Computed properties of SnHfS4 (R3m)

SnHfS4 was derived from ZrMoS4 (R3m; itself made from MoS2 by substitution) by replacing Zr by Sn, then replacing Mo by Hf.

Structure relaxed by r2SCAN+D3(BJ) in our DFT code. Relaxed separately: the hybrid HSE06+D3(BJ) (our DFT code) and rVV10 (VASP).

Computing times, on virtual CPUs of a shared AMD EPYC server
Method | k-points | One run
r2SCAN+D3(BJ) (our DFT code) | 12×12×12 | 2.2 min on 1 CPU
r2SCAN+D3(BJ) (VASP) | 12×12×12 | not given
rVV10 (VASP) | 12×12×12 | not given
r2SCAN+rVV10 (our DFT code) | 12×12×12 | 96 s on 1 CPU
HSE06+D3(BJ) (our DFT code) | 11×11×11 | 64 s on 16 CPUs
One run is the wall time to compute the 6-atom cell from scratch, at fixed geometry with those k-points, plus any analysis of its bands, orbitals and charges, which differs between methods.

A machine-learned potential finds that this structure, once disturbed, distorts and gains at least 131 meV per atom. The formation energy's elemental references include the S8 molecule. HSE06+D3(BJ) (our DFT code): In tests on layered crystals, this functional made a layer's own lattice about 1% too small, and put the layers about 3% too close.

Band gap (eV): r2SCAN+D3(BJ) gives 0.70, HSE06+D3(BJ) gives 0.92, rVV10 gives 0.31
Formation energy (eV/atom): r2SCAN+D3(BJ) gives −0.967, HSE06+D3(BJ) gives −0.977, rVV10 gives −0.843
Volume per atom (Å³): r2SCAN+D3(BJ) gives 22.36, HSE06+D3(BJ) gives 21.19, rVV10 gives 22.82
Harmonic-mean electron mass (m_e): r2SCAN+D3(BJ) gives 1.359, HSE06+D3(BJ) gives 1.030, rVV10 gives 1.071

In r2SCAN+D3(BJ) the gap is indirect; the valence edge is mainly S p; the conduction edge is mainly Hf d. LDA in our DFT code disagrees on the band gap, giving 0.00 eV.

The crystal is trigonal (R3m). Its primitive cell in JSON:
{"lattice_angstrom": [[-3.5466, 0.0, 0.0], [1.7733, -3.0715, 0.0], [1.7733, 1.0238, 12.3148]], "species": ["S", "S", "S", "S", "Sn", "Hf"], "fractional": [[0.5835, 0.2918, 0.8753], [0.7512, 0.3756, 0.1268], [0.5797, 0.7898, 0.3695], [0.7531, 0.8765, 0.6296], [0.9997, 0.4999, 0.4996], [0.0008, 0.0004, 0.0012]]}